Relaxed structures: TaVCN

A uniaxial stress strained TaVCN along [11-20]. Positive strain is tensile. Indices refer to the conventional cell of the ordered crystal (P31m). On the hexagonal axes of the simpler crystal in which C and N aren't told apart, [11-20] is of the type <10-10>. The atoms and the rest of the lattice relaxed, so that the only stress is the imposed one.

TaVCN (P31m), relaxed in r2SCAN (VASP):
{"group": "P31m", "cell": {"a": 5.035, "c": 5.512}, "sites": [["C", "1a", 0, 0, 0.267], ["C", "2b", "1/3", "2/3", 0.7335], ["N", "1a", 0, 0, 0.7394], ["N", "2b", "1/3", "2/3", 0.2613], ["Ta", "3c", 0, 0.3333, 0], ["V", "3c", 0, 0.3336, 0.5014]]}

TaVCN (P31m), -1.5% uniaxial strain along [11-20], relaxed in r2SCAN (VASP):
{"group": "Cm", "cell": {"a": 4.96, "b": 8.766, "c": 5.52, "beta": 90.02}, "sites": [["C", "2a", 0.3323, 0, 0.2673], ["C", "4b", 0.3321, 0.3335, 0.7332], ["N", "2a", 0.3331, 0, 0.7389], ["N", "4b", 0.3334, 0.333, 0.2617], ["Ta", "2a", 0.1682, 0.5, 0.0002], ["Ta", "4b", 0.1682, 0.1667, 0.9999], ["V", "2a", 0.1665, 0.5, 0.5018], ["V", "4b", 0.1662, 0.1668, 0.5011]]}

TaVCN (P31m), -1.5% uniaxial strain along [11-20], relaxed in PBEsol (Quantum ESPRESSO):
{"group": "Cm", "cell": {"a": 4.92, "b": 8.697, "c": 5.491, "beta": 90.01}, "sites": [["C", "2a", 0.0011, 0, 0.7327], ["C", "4b", 0.0013, 0.3335, 0.2667], ["N", "2a", 0.0003, 0, 0.2621], ["N", "4b", 0.0001, 0.3331, 0.7373], ["Ta", "2a", 0.165, 0.5, 0.9997], ["Ta", "4b", 0.165, 0.1667, 0], ["V", "2a", 0.1667, 0.5, 0.4988], ["V", "4b", 0.167, 0.1668, 0.4993]]}

TaVCN (P31m), -0.75% uniaxial strain along [11-20], relaxed in r2SCAN (VASP):
{"group": "Cm", "cell": {"a": 4.997, "b": 8.742, "c": 5.516, "beta": 90.01}, "sites": [["C", "2a", 0.0005, 0, 0.7328], ["C", "4b", 0.0006, 0.3334, 0.2666], ["N", "2a", 0.0001, 0, 0.2609], ["N", "4b", 0.4999, 0.1668, 0.7385], ["Ta", "2a", 0.1659, 0.5, 0.9999], ["Ta", "4b", 0.166, 0.1667, 0.0001], ["V", "2a", 0.1666, 0.5, 0.4984], ["V", "4b", 0.167, 0.1668, 0.4988]]}

TaVCN (P31m), -0.75% uniaxial strain along [11-20], relaxed in PBEsol (Quantum ESPRESSO):
{"group": "Cm", "cell": {"a": 4.957, "b": 8.673, "c": 5.488, "beta": 90.01}, "sites": [["C", "2a", 0.0006, 0, 0.7328], ["C", "4b", 0.0006, 0.3334, 0.2665], ["N", "2a", 0.0001, 0, 0.2619], ["N", "4b", 0, 0.3332, 0.7375], ["Ta", "2a", 0.1659, 0.5, 0.9998], ["Ta", "4b", 0.1659, 0.1667, 0], ["V", "2a", 0.1666, 0.5, 0.499], ["V", "4b", 0.1669, 0.1668, 0.4992]]}

TaVCN (P31m), +0.75% uniaxial strain along [11-20], relaxed in r2SCAN (VASP):
{"group": "Cm", "cell": {"a": 5.073, "b": 8.701, "c": 5.507, "beta": 90.01}, "sites": [["C", "2a", 0.1662, 0.5, 0.2669], ["C", "4b", 0.1661, 0.1668, 0.7337], ["N", "2a", 0.1666, 0.5, 0.7396], ["N", "4b", 0.1668, 0.1665, 0.2611], ["Ta", "2a", 0.334, 0, 0.9998], ["Ta", "4b", 0.334, 0.3333, 0], ["V", "2a", 0.3329, 0, 0.5012], ["V", "4b", 0.3332, 0.3332, 0.5015]]}

TaVCN (P31m), +0.75% uniaxial strain along [11-20], relaxed in PBEsol (Quantum ESPRESSO):
{"group": "Cm", "cell": {"a": 5.032, "b": 8.631, "c": 5.479, "beta": 90.01}, "sites": [["C", "2a", 0.0005, 0, 0.7331], ["C", "4b", 0.0006, 0.3332, 0.2662], ["N", "2a", 0.0001, 0, 0.2615], ["N", "4b", 0.5, 0.1665, 0.7379], ["Ta", "2a", 0.3326, 0, 0], ["Ta", "4b", 0.3326, 0.3333, 0.9999], ["V", "2a", 0.3338, 0, 0.4993], ["V", "4b", 0.3334, 0.3332, 0.499]]}

TaVCN (P31m), +1.5% uniaxial strain along [11-20], relaxed in r2SCAN (VASP):
{"group": "Cm", "cell": {"a": 5.111, "b": 8.682, "c": 5.503, "beta": 90.03}, "sites": [["C", "2a", 0.1658, 0.5, 0.2667], ["C", "4b", 0.1656, 0.1669, 0.7339], ["N", "2a", 0.1667, 0.5, 0.7399], ["N", "4b", 0.167, 0.1664, 0.2608], ["Ta", "2a", 0.3347, 0, 0.9997], ["Ta", "4b", 0.3347, 0.3333, 0], ["V", "2a", 0.3326, 0, 0.501], ["V", "4b", 0.3329, 0.3332, 0.5017]]}

TaVCN (P31m), +1.5% uniaxial strain along [11-20], relaxed in PBEsol (Quantum ESPRESSO):
{"group": "Cm", "cell": {"a": 5.07, "b": 8.611, "c": 5.474, "beta": 90.02}, "sites": [["C", "2a", 0.1657, 0.5, 0.2667], ["C", "4b", 0.1655, 0.1669, 0.734], ["N", "2a", 0.1666, 0.5, 0.7388], ["N", "4b", 0.1668, 0.1664, 0.2619], ["Ta", "2a", 0.3348, 0, 0.9999], ["Ta", "4b", 0.3348, 0.3333, 0.0001], ["V", "2a", 0.3327, 0, 0.5005], ["V", "4b", 0.333, 0.3332, 0.5011]]}

TaVCN (P31m), +1.5% uniaxial strain along [11-20], other dimensions held, relaxed in r2SCAN (VASP):
{"group": "Cm", "cell": {"a": 5.111, "b": 8.721, "c": 5.512, "beta": 90.0}, "sites": [["C", "2a", 0.166, 0.5, 0.2666], ["C", "4b", 0.1659, 0.1668, 0.734], ["N", "2a", 0.1667, 0.5, 0.7402], ["N", "4b", 0.1669, 0.1665, 0.2606], ["Ta", "2a", 0.3344, 0, 0.9998], ["Ta", "4b", 0.3344, 0.3333, 0], ["V", "2a", 0.3327, 0, 0.5011], ["V", "4b", 0.333, 0.3332, 0.5016]]}

TaVCN (P31m), +1.5% uniaxial strain along [11-20], other dimensions held, relaxed in PBEsol (Quantum ESPRESSO):
{"group": "Cm", "cell": {"a": 5.07, "b": 8.651, "c": 5.483, "beta": 90.0}, "sites": [["C", "2a", 0.1659, 0.5, 0.2666], ["C", "4b", 0.1658, 0.1668, 0.7341], ["N", "2a", 0.1666, 0.5, 0.739], ["N", "4b", 0.1668, 0.1665, 0.2617], ["Ta", "2a", 0.3345, 0, 0.9999], ["Ta", "4b", 0.3344, 0.3333, 0.0001], ["V", "2a", 0.3327, 0, 0.5006], ["V", "4b", 0.3331, 0.3332, 0.5011]]}
